Relaxed structures: B2Al5P7

Hydrostatic pressure was applied to B2Al5P7. The atoms and the lattice relaxed at each pressure.

B2Al5P7 (R3m), relaxed in r2SCAN (VASP):
{"group": "R3m", "cell": {"a": 3.688, "c": 64.242}, "sites": [["Al", "3a", 0, 0, 0.1443], ["Al", "3a", 0, 0, 0.2858], ["Al", "3a", 0, 0, 0.4273], ["Al", "3a", 0, 0, 0.7102], ["Al", "3a", 0, 0, 0.8614], ["B", "3a", 0, 0, 0.5746], ["B", "3a", 0, 0, 0.999], ["P", "3a", 0, 0, 0.0296], ["P", "3a", 0, 0, 0.1809], ["P", "3a", 0, 0, 0.3227], ["P", "3a", 0, 0, 0.4638], ["P", "3a", 0, 0, 0.6053], ["P", "3a", 0, 0, 0.7468], ["P", "3a", 0, 0, 0.8983]]}

B2Al5P7 (R3m), at 2 GPa, relaxed in r2SCAN (VASP):
{"group": "R3m", "cell": {"a": 3.661, "c": 63.931}, "sites": [["Al", "3a", 0, 0, 0.1385], ["Al", "3a", 0, 0, 0.2897], ["Al", "3a", 0, 0, 0.5727], ["Al", "3a", 0, 0, 0.7141], ["Al", "3a", 0, 0, 0.8556], ["B", "3a", 0, 0, 0.0011], ["B", "3a", 0, 0, 0.4255], ["P", "3a", 0, 0, 0.1017], ["P", "3a", 0, 0, 0.2533], ["P", "3a", 0, 0, 0.3948], ["P", "3a", 0, 0, 0.5362], ["P", "3a", 0, 0, 0.6773], ["P", "3a", 0, 0, 0.8191], ["P", "3a", 0, 0, 0.9704]]}

B2Al5P7 (R3m), at 2 GPa, relaxed in PBEsol (VASP):
{"group": "R3m", "cell": {"a": 3.645, "c": 64.05}, "sites": [["Al", "3a", 0, 0, 0.1381], ["Al", "3a", 0, 0, 0.2899], ["Al", "3a", 0, 0, 0.5726], ["Al", "3a", 0, 0, 0.714], ["Al", "3a", 0, 0, 0.8554], ["B", "3a", 0, 0, 0.0014], ["B", "3a", 0, 0, 0.4255], ["P", "3a", 0, 0, 0.1014], ["P", "3a", 0, 0, 0.2535], ["P", "3a", 0, 0, 0.3949], ["P", "3a", 0, 0, 0.5362], ["P", "3a", 0, 0, 0.6772], ["P", "3a", 0, 0, 0.819], ["P", "3a", 0, 0, 0.9708]]}

B2Al5P7 (R3m), at 4 GPa, relaxed in r2SCAN (VASP):
{"group": "R3m", "cell": {"a": 3.636, "c": 63.648}, "sites": [["Al", "3a", 0, 0, 0.1384], ["Al", "3a", 0, 0, 0.2897], ["Al", "3a", 0, 0, 0.5726], ["Al", "3a", 0, 0, 0.7141], ["Al", "3a", 0, 0, 0.8555], ["B", "3a", 0, 0, 0.0012], ["B", "3a", 0, 0, 0.4256], ["P", "3a", 0, 0, 0.1017], ["P", "3a", 0, 0, 0.2533], ["P", "3a", 0, 0, 0.3948], ["P", "3a", 0, 0, 0.5362], ["P", "3a", 0, 0, 0.6773], ["P", "3a", 0, 0, 0.8191], ["P", "3a", 0, 0, 0.9705]]}

B2Al5P7 (R3m), at 4 GPa, relaxed in PBEsol (VASP):
{"group": "R3m", "cell": {"a": 3.619, "c": 63.772}, "sites": [["Al", "3a", 0, 0, 0.138], ["Al", "3a", 0, 0, 0.2898], ["Al", "3a", 0, 0, 0.5726], ["Al", "3a", 0, 0, 0.7139], ["Al", "3a", 0, 0, 0.8553], ["B", "3a", 0, 0, 0.0015], ["B", "3a", 0, 0, 0.4256], ["P", "3a", 0, 0, 0.1014], ["P", "3a", 0, 0, 0.2535], ["P", "3a", 0, 0, 0.395], ["P", "3a", 0, 0, 0.5363], ["P", "3a", 0, 0, 0.6772], ["P", "3a", 0, 0, 0.819], ["P", "3a", 0, 0, 0.9709]]}

B2Al5P7 (R3m), at 6 GPa, relaxed in r2SCAN (VASP):
{"group": "R3m", "cell": {"a": 3.613, "c": 63.39}, "sites": [["Al", "3a", 0, 0, 0.1446], ["Al", "3a", 0, 0, 0.286], ["Al", "3a", 0, 0, 0.4274], ["Al", "3a", 0, 0, 0.7103], ["Al", "3a", 0, 0, 0.8617], ["B", "3a", 0, 0, 0.5743], ["B", "3a", 0, 0, 0.9987], ["P", "3a", 0, 0, 0.0294], ["P", "3a", 0, 0, 0.1809], ["P", "3a", 0, 0, 0.3227], ["P", "3a", 0, 0, 0.4638], ["P", "3a", 0, 0, 0.6051], ["P", "3a", 0, 0, 0.7467], ["P", "3a", 0, 0, 0.8984]]}

B2Al5P7 (R3m), at 6 GPa, relaxed in PBEsol (VASP):
{"group": "R3m", "cell": {"a": 3.595, "c": 63.519}, "sites": [["Al", "3a", 0, 0, 0.1379], ["Al", "3a", 0, 0, 0.2898], ["Al", "3a", 0, 0, 0.5725], ["Al", "3a", 0, 0, 0.7139], ["Al", "3a", 0, 0, 0.8552], ["B", "3a", 0, 0, 0.0016], ["B", "3a", 0, 0, 0.4257], ["P", "3a", 0, 0, 0.1013], ["P", "3a", 0, 0, 0.2536], ["P", "3a", 0, 0, 0.395], ["P", "3a", 0, 0, 0.5363], ["P", "3a", 0, 0, 0.6772], ["P", "3a", 0, 0, 0.819], ["P", "3a", 0, 0, 0.971]]}

B2Al5P7 (R3m), at 8 GPa, relaxed in r2SCAN (VASP):
{"group": "R3m", "cell": {"a": 3.59, "c": 63.152}, "sites": [["Al", "3a", 0, 0, 0.1382], ["Al", "3a", 0, 0, 0.2897], ["Al", "3a", 0, 0, 0.5725], ["Al", "3a", 0, 0, 0.714], ["Al", "3a", 0, 0, 0.8554], ["B", "3a", 0, 0, 0.0014], ["B", "3a", 0, 0, 0.4257], ["P", "3a", 0, 0, 0.1016], ["P", "3a", 0, 0, 0.2534], ["P", "3a", 0, 0, 0.3949], ["P", "3a", 0, 0, 0.5362], ["P", "3a", 0, 0, 0.6773], ["P", "3a", 0, 0, 0.8191], ["P", "3a", 0, 0, 0.9706]]}

B2Al5P7 (R3m), at 8 GPa, relaxed in PBEsol (VASP):
{"group": "R3m", "cell": {"a": 3.572, "c": 63.289}, "sites": [["Al", "3a", 0, 0, 0.1378], ["Al", "3a", 0, 0, 0.2898], ["Al", "3a", 0, 0, 0.5725], ["Al", "3a", 0, 0, 0.7138], ["Al", "3a", 0, 0, 0.8552], ["B", "3a", 0, 0, 0.0017], ["B", "3a", 0, 0, 0.4257], ["P", "3a", 0, 0, 0.1013], ["P", "3a", 0, 0, 0.2536], ["P", "3a", 0, 0, 0.3951], ["P", "3a", 0, 0, 0.5363], ["P", "3a", 0, 0, 0.6772], ["P", "3a", 0, 0, 0.819], ["P", "3a", 0, 0, 0.971]]}
